Ti4CoSi (P4/mcc)

The starting structure is that of Nb4CuSi (P4/mcc), with Cu replaced by Co, and Nb replaced by Ti.

VASP relaxed the atoms and the lattice in PBE, with PBE PAW potentials (Si, Ti_pv, Co), a 520 eV cutoff, Gaussian smearing of 0.1 eV and 5×5×6 k-points along the computed cell's own vectors. The spins are collinear and spin–orbit coupling is left out, so no moment has an orbital part. An atom's moment is the part within a sphere round it, so the atoms' moments needn't add up to the cell's.

Computing times, on virtual CPUs of a shared server
Method | k-points | Work | Runs | Total CPU time
PBE (VASP) | 5×5×6 | 1 cell of 12 atoms, relaxed | 7 | 4 h
A total includes any relaxation, mostly from another method's geometry, and further runs for band edges, spin states, other properties or references, whose cells and meshes can differ.

The PBE formation energy is against the pure elements, each relaxed by the same method, and has no fitted corrections. In a test on known compounds, such values lay typically 0.05 eV per atom from measured enthalpies, and over 0.18 in one case of ten. It doesn't show whether the crystal is stable against other compounds.

The crystal is tetragonal (P4/mcc). Its 12-atom cell in JSON:
{"lattice_angstrom": [[6.0433, 0.0, 0.0], [0.0, 6.0433, 0.0], [0.0, 0.0, 5.0208]], "species": ["Si", "Si", "Ti", "Ti", "Ti", "Ti", "Ti", "Ti", "Ti", "Ti", "Co", "Co"], "fractional": [[0.5, 0.5, 0.25], [0.5, 0.5, 0.75], [0.6695, 0.153, 0.5], [0.3305, 0.847, 0.5], [0.847, 0.6695, 0.5], [0.153, 0.3305, 0.5], [0.3305, 0.153, 0.0], [0.6695, 0.847, 0.0], [0.153, 0.6695, 0.0], [0.847, 0.3305, 0.0], [0.0, 0.0, 0.25], [0.0, 0.0, 0.75]]}

Spin moments in μB, in the same order of atoms:
PBE: 0.00 0.00 0.00 0.00 0.00 0.00 0.00 0.00 0.00 0.00 0.00 0.00

Property | Method and value
Net spin moment of the 12-atom cell | PBE gives 0.00 μB
Formation energy | PBE gives −0.434 eV/atom
Volume | PBE gives 15.28 Å³ per atom

In PBE the state given has no atom with a moment of 0.1 μB or more, and no gap or one of under 0.1 eV. Its spins started with sizes of 2.5 μB on Co. The crystal was first relaxed from a start with parallel spins, and two other patterns of signs were then tried at that geometry. Both ended with much the same moments as the first. An order that wasn't tried may lie lower. The relaxation kept the symmetry of the atoms and their starting spins. Any distortions of under 0.02 Å were then averaged out.